Relaxed structures: Cs3SbAsI9

One point defect at a time was put into Cs3SbAsI9: Cs vacancy (site 1 of 3); Cs vacancy (site 2 of 3); H interstitial. The perfect cell has 28 atoms. Its lattice was held, and the atoms relaxed.

Cs3SbAsI9 (P3m1), relaxed in PBE (GPAW):
{"group": "P3m1", "cell": {"a": 8.559, "c": 10.487}, "sites": [["As", "1a", 0, 0, 0.1896], ["Cs", "1a", 0, 0, 0.6811], ["Cs", "1b", "1/3", "2/3", 0.9935], ["Cs", "1c", "2/3", "1/3", 0.3232], ["I", "3d", 0.1569, 0.3138, 0.3281], ["I", "3d", 0.3274, 0.1637, 0.0036], ["I", "3d", 0.5024, 0.0048, 0.6657], ["Sb", "1c", "2/3", "1/3", 0.8204]]}

A neutral Cs vacancy (site 1 of 3) in Cs3SbAsI9 (P3m1), 28-atom cell, spin-polarized, relaxed in PBE (GPAW):
27
Lattice="-4.2793 7.412 0 -4.2793 -7.412 0 0 0 20.9743" pbc="T T T"
As -4.279 2.477 2.104
Cs -4.279 -2.47 3.19
I -4.279 4.793 3.445
I -6.281 1.322 3.457
I -2.277 1.322 3.457
I -4.279 -4.905 6.989
I -6.389 -1.251 6.991
I -2.17 -1.251 6.991
Cs -4.279 2.471 7.206
Sb -4.279 -2.47 8.617
Cs 0 0 10.427
I -4.279 0.037 10.543
I -6.386 3.685 10.54
I -2.173 3.685 10.54
As -4.279 2.472 12.503
I -6.295 1.31 13.948
I -2.264 1.31 13.948
I -4.279 4.8 13.945
Cs -4.279 -2.469 14.004
I -4.279 -4.862 17.466
I -6.352 -1.275 17.477
I -2.206 -1.275 17.477
Cs -4.279 2.467 17.644
Sb -4.279 -2.473 19.139
I -4.279 0.011 20.883
I -6.407 3.681 20.876
I -2.152 3.681 20.876

A neutral Cs vacancy (site 2 of 3) in Cs3SbAsI9 (P3m1), 28-atom cell, spin-polarized, relaxed in PBE (GPAW):
27
Lattice="-4.2793 7.412 0 -4.2793 -7.412 0 0 0 20.9743" pbc="T T T"
As -4.279 2.472 2.071
I -6.301 1.306 3.419
I -2.258 1.306 3.419
I -4.279 4.807 3.417
Cs -4.279 -2.469 3.533
I -4.279 -4.894 7.006
I -6.378 -1.257 7.01
I -2.18 -1.257 7.01
Sb -4.279 -2.471 8.536
Cs -4.279 7.41 10.378
I -4.279 0.036 10.619
I -6.383 3.681 10.611
I -2.176 3.681 10.611
As -4.279 2.47 12.438
Cs -4.279 -2.472 13.917
I -6.296 1.308 13.948
I -2.263 1.308 13.948
I -4.279 4.801 13.943
I -4.279 -4.903 17.456
I -6.386 -1.254 17.456
I -2.173 -1.254 17.456
Cs -4.279 2.471 17.509
Sb -4.279 -2.47 19.107
Cs 0 0.001 20.839
I -4.279 0.032 20.932
I -6.391 3.689 20.93
I -2.168 3.689 20.93

A neutral H interstitial in Cs3SbAsI9 (P3m1), 28-atom cell, spin-polarized, relaxed in PBE (GPAW):
29
Lattice="-4.2793 7.412 0 -4.2793 -7.412 0 0 0 20.9743" pbc="T T T"
I -2.208 -3.667 0.159
H -4.052 2.34 1.29
As -4.856 2.803 2.551
I -6.842 0.939 3.146
I -4.235 5.456 3.146
Cs -4.46 -2.366 3.272
I -2.898 1.673 4.054
I -6.231 -1.344 6.932
I -4.109 -5 7.059
I -2.003 -1.353 7.059
Cs -4.291 2.477 7.568
Sb -4.166 -2.536 8.628
Cs -8.472 -0.05 10.515
I -6.379 -3.735 10.564
I -4.234 -0.021 10.564
I -6.362 3.673 10.689
As -4.162 2.403 12.524
I -2.124 1.226 13.905
Cs -4.166 -2.536 14.004
I -6.146 1.229 13.995
I -4.137 4.708 13.995
I -4.211 -4.954 17.381
I -6.345 -1.278 17.382
I -2.095 -1.288 17.381
Cs -4.216 2.434 17.572
Sb -4.287 -2.466 19.056
Cs -0.031 0.018 20.506
I -4.256 0 20.853
I -2.128 3.686 20.853
